Relaxed structures: MgCd3S4

In MgCd3S4, every Cd atom was replaced by Zn, Hg or Pb. Each began in the structure of MgCd3S4, and the atoms and the lattice relaxed within its symmetry.

MgCd3S4 (C2/m), relaxed in HSE06 (our DFT code):
{"group": "C2/m", "cell": {"a": 12.655, "b": 3.813, "c": 6.612, "beta": 100.0}, "sites": [["Cd", "2a", 0, 0, 0], ["Cd", "4i", 0.2471, 0.5, 0.2499], ["Mg", "2d", 0, 0.5, 0.5], ["S", "4i", 0.12, 0, 0.3799], ["S", "4i", 0.1241, 0.5, 0.8672]]}

MgCd3S4 (C2/m), relaxed in r2SCAN+rVV10+SOC (our DFT code):
{"group": "C2/m", "cell": {"a": 12.608, "b": 3.799, "c": 6.588, "beta": 100.01}, "sites": [["Cd", "2a", 0, 0, 0], ["Cd", "4i", 0.247, 0.5, 0.2496], ["Mg", "2d", 0, 0.5, 0.5], ["S", "4i", 0.1201, 0, 0.3801], ["S", "4i", 0.1241, 0.5, 0.8675]]}

MgCd3S4 (C2/m), relaxed in LC-ωPBE (our DFT code):
{"group": "C2/m", "cell": {"a": 12.527, "b": 3.774, "c": 6.545, "beta": 100.0}, "sites": [["Cd", "2a", 0, 0, 0], ["Cd", "4i", 0.2473, 0.5, 0.2499], ["Mg", "2d", 0, 0.5, 0.5], ["S", "4i", 0.1206, 0, 0.3794], ["S", "4i", 0.1242, 0.5, 0.8683]]}

MgCd3S4 (C2/m), relaxed in LDA (CP2K):
{"group": "C2/m", "cell": {"a": 12.51, "b": 3.776, "c": 6.539, "beta": 99.98}, "sites": [["Cd", "2a", 0, 0, 0], ["Cd", "4i", 0.2478, 0.5, 0.2504], ["Mg", "2d", 0, 0.5, 0.5], ["S", "4i", 0.1211, 0, 0.3789], ["S", "4i", 0.1244, 0.5, 0.8691]]}

MgZn3S4 (C2/m), unstable to distortion according to a learned potential, relaxed in HSE06 (our DFT code):
{"group": "C2/m", "cell": {"a": 11.986, "b": 3.619, "c": 6.253, "beta": 100.19}, "sites": [["Mg", "2d", 0, 0.5, 0.5], ["S", "4i", 0.1252, 0.5, 0.8847], ["S", "4i", 0.1282, 0, 0.379], ["Zn", "2a", 0, 0, 0], ["Zn", "4i", 0.2487, 0.5, 0.2497]]}

MgZn3S4 (C2/m), unstable to distortion according to a learned potential, relaxed in PBEsol (our DFT code):
{"group": "C2/m", "cell": {"a": 11.879, "b": 3.588, "c": 6.197, "beta": 100.31}, "sites": [["Mg", "2d", 0, 0.5, 0.5], ["S", "4i", 0.1253, 0.5, 0.89], ["S", "4i", 0.1295, 0, 0.3814], ["Zn", "2a", 0, 0, 0], ["Zn", "4i", 0.2495, 0.5, 0.2506]]}

MgZn3S4 (C2/m), unstable to distortion according to a learned potential, relaxed in r2SCAN (our DFT code):
{"group": "C2/m", "cell": {"a": 11.964, "b": 3.613, "c": 6.241, "beta": 100.21}, "sites": [["Mg", "2d", 0, 0.5, 0.5], ["S", "4i", 0.1253, 0.5, 0.8856], ["S", "4i", 0.1286, 0, 0.3789], ["Zn", "2a", 0, 0, 0], ["Zn", "4i", 0.2488, 0.5, 0.2498]]}

MgZn3S4 (C2/m), unstable to distortion according to a learned potential, relaxed in r2SCAN+rVV10+SOC (our DFT code):
{"group": "C2/m", "cell": {"a": 11.915, "b": 3.597, "c": 6.222, "beta": 100.1}, "sites": [["Mg", "2d", 0, 0.5, 0.5], ["S", "4i", 0.1255, 0.5, 0.883], ["S", "4i", 0.1284, 0, 0.3757], ["Zn", "2a", 0, 0, 0], ["Zn", "4i", 0.2493, 0.5, 0.2492]]}

MgZn3S4 (C2/m), unstable to distortion according to a learned potential, relaxed in LC-ωPBE (our DFT code):
{"group": "C2/m", "cell": {"a": 11.859, "b": 3.578, "c": 6.185, "beta": 100.27}, "sites": [["Mg", "2d", 0, 0.5, 0.5], ["S", "4i", 0.125, 0.5, 0.8871], ["S", "4i", 0.129, 0, 0.3803], ["Zn", "2a", 0, 0, 0], ["Zn", "4i", 0.248, 0.5, 0.2498]]}

MgZn3S4 (C2/m), unstable to distortion according to a learned potential, relaxed in LDA (CP2K):
{"group": "C2/m", "cell": {"a": 11.805, "b": 3.567, "c": 6.16, "beta": 100.33}, "sites": [["Mg", "2d", 0, 0.5, 0.5], ["S", "4i", 0.1255, 0.5, 0.8939], ["S", "4i", 0.1306, 0, 0.3828], ["Zn", "2a", 0, 0, 0], ["Zn", "4i", 0.2495, 0, 0.7487]]}

MgHg3S4 (C2/m), unstable to distortion according to a learned potential, relaxed in r2SCAN (our DFT code):
{"group": "C2/m", "cell": {"a": 13.276, "b": 3.908, "c": 6.765, "beta": 99.39}, "sites": [["Hg", "2a", 0, 0, 0], ["Hg", "4i", 0.2385, 0.5, 0.2368], ["Mg", "2d", 0, 0.5, 0.5], ["S", "4i", 0.0977, 0, 0.3289], ["S", "4i", 0.143, 0.5, 0.806]]}

MgHg3S4 (C2/m), unstable to distortion according to a learned potential, relaxed in r2SCAN+rVV10+SOC (our DFT code):
{"group": "C2/m", "cell": {"a": 13.148, "b": 3.878, "c": 6.691, "beta": 99.37}, "sites": [["Hg", "2a", 0, 0, 0], ["Hg", "4i", 0.2391, 0.5, 0.2377], ["Mg", "2d", 0, 0.5, 0.5], ["S", "4i", 0.0997, 0, 0.331], ["S", "4i", 0.1416, 0.5, 0.8105]]}

MgHg3S4 (C2/m), unstable to distortion according to a learned potential, relaxed in LC-ωPBE (our DFT code):
{"group": "C2/m", "cell": {"a": 13.246, "b": 3.874, "c": 6.688, "beta": 99.35}, "sites": [["Hg", "2a", 0, 0, 0], ["Hg", "4i", 0.2359, 0.5, 0.2278], ["Mg", "2d", 0, 0.5, 0.5], ["S", "4i", 0.0952, 0, 0.3251], ["S", "4i", 0.1489, 0.5, 0.8012]]}

MgHg3S4 (C2/m), unstable to distortion according to a learned potential, relaxed in LDA (CP2K):
{"group": "C2/m", "cell": {"a": 12.826, "b": 3.841, "c": 6.627, "beta": 99.57}, "sites": [["Hg", "2a", 0, 0, 0], ["Hg", "4i", 0.2442, 0.5, 0.2438], ["Mg", "2d", 0, 0.5, 0.5], ["S", "4i", 0.1073, 0, 0.3368], ["S", "4i", 0.1355, 0.5, 0.8255]]}

MgPb3S4 (C2/m), relaxed in r2SCAN+rVV10+SOC (our DFT code):
{"group": "C2/m", "cell": {"a": 13.513, "b": 4.05, "c": 7.17, "beta": 101.13}, "sites": [["Mg", "2d", 0, 0.5, 0.5], ["Pb", "2a", 0, 0, 0], ["Pb", "4i", 0.2467, 0, 0.7406], ["S", "4i", 0.1109, 0, 0.3958], ["S", "4i", 0.1165, 0.5, 0.8404]]}

MgPb3S4 (C2/m), relaxed in LC-ωPBE (our DFT code):
{"group": "C2/m", "cell": {"a": 13.515, "b": 4.055, "c": 7.185, "beta": 101.14}, "sites": [["Mg", "2d", 0, 0.5, 0.5], ["Pb", "2a", 0, 0, 0], ["Pb", "4i", 0.2417, 0, 0.7361], ["S", "4i", 0.1125, 0, 0.3964], ["S", "4i", 0.1143, 0.5, 0.8363]]}

MgPb3S4 (C2/m), relaxed in LDA (CP2K):
{"group": "C2/m", "cell": {"a": 13.278, "b": 4.0, "c": 7.002, "beta": 100.58}, "sites": [["Mg", "2d", 0, 0.5, 0.5], ["Pb", "2a", 0, 0, 0], ["Pb", "4i", 0.2499, 0.5, 0.2557], ["S", "4i", 0.1119, 0, 0.3929], ["S", "4i", 0.1196, 0.5, 0.8485]]}

MgZn3S4 (C2/m), held on the lattice of MgCd3S4, relaxed in HSE06 (our DFT code):
{"group": "C2/m", "cell": {"a": 12.655, "b": 3.813, "c": 6.612, "beta": 100.0}, "sites": [["Mg", "2d", 0, 0.5, 0.5], ["S", "4i", 0.1207, 0.5, 0.9313], ["S", "4i", 0.1326, 0, 0.4398], ["Zn", "2a", 0, 0, 0], ["Zn", "4i", 0.2282, 0.5, 0.2612]]}

MgZn3S4 (C2/m), held on the lattice of MgCd3S4, relaxed in PBEsol (our DFT code):
{"group": "C2/m", "cell": {"a": 12.545, "b": 3.784, "c": 6.555, "beta": 99.98}, "sites": [["Mg", "2d", 0, 0.5, 0.5], ["S", "4i", 0.1213, 0.5, 0.9278], ["S", "4i", 0.1338, 0, 0.4337], ["Zn", "2a", 0, 0, 0], ["Zn", "4i", 0.2297, 0.5, 0.2602]]}

MgZn3S4 (C2/m), held on the lattice of MgCd3S4, relaxed in r2SCAN (our DFT code):
{"group": "C2/m", "cell": {"a": 12.662, "b": 3.815, "c": 6.616, "beta": 100.0}, "sites": [["Mg", "2d", 0, 0.5, 0.5], ["S", "4i", 0.1211, 0.5, 0.9321], ["S", "4i", 0.1331, 0, 0.4387], ["Zn", "2a", 0, 0, 0], ["Zn", "4i", 0.2279, 0.5, 0.262]]}

MgZn3S4 (C2/m), held on the lattice of MgCd3S4, relaxed in r2SCAN+rVV10+SOC (our DFT code):
{"group": "C2/m", "cell": {"a": 12.609, "b": 3.799, "c": 6.588, "beta": 100.01}, "sites": [["Mg", "2d", 0, 0.5, 0.5], ["S", "4i", 0.1213, 0.5, 0.9273], ["S", "4i", 0.1328, 0, 0.4331], ["Zn", "2a", 0, 0, 0], ["Zn", "4i", 0.2301, 0.5, 0.2601]]}

MgZn3S4 (C2/m), held on the lattice of MgCd3S4, relaxed in LC-ωPBE (our DFT code):
{"group": "C2/m", "cell": {"a": 12.528, "b": 3.774, "c": 6.545, "beta": 100.01}, "sites": [["Mg", "2d", 0, 0.5, 0.5], ["S", "4i", 0.12, 0.5, 0.9347], ["S", "4i", 0.1342, 0, 0.4453], ["Zn", "2a", 0, 0, 0], ["Zn", "4i", 0.2232, 0.5, 0.2638]]}

MgZn3S4 (C2/m), held on the lattice of MgCd3S4, relaxed in LDA (CP2K):
{"group": "C2/m", "cell": {"a": 12.51, "b": 3.776, "c": 6.539, "beta": 99.98}, "sites": [["Mg", "2d", 0, 0.5, 0.5], ["S", "4i", 0.1216, 0.5, 0.932], ["S", "4i", 0.1351, 0, 0.4349], ["Zn", "2a", 0, 0, 0], ["Zn", "4i", 0.2305, 0.5, 0.2607]]}
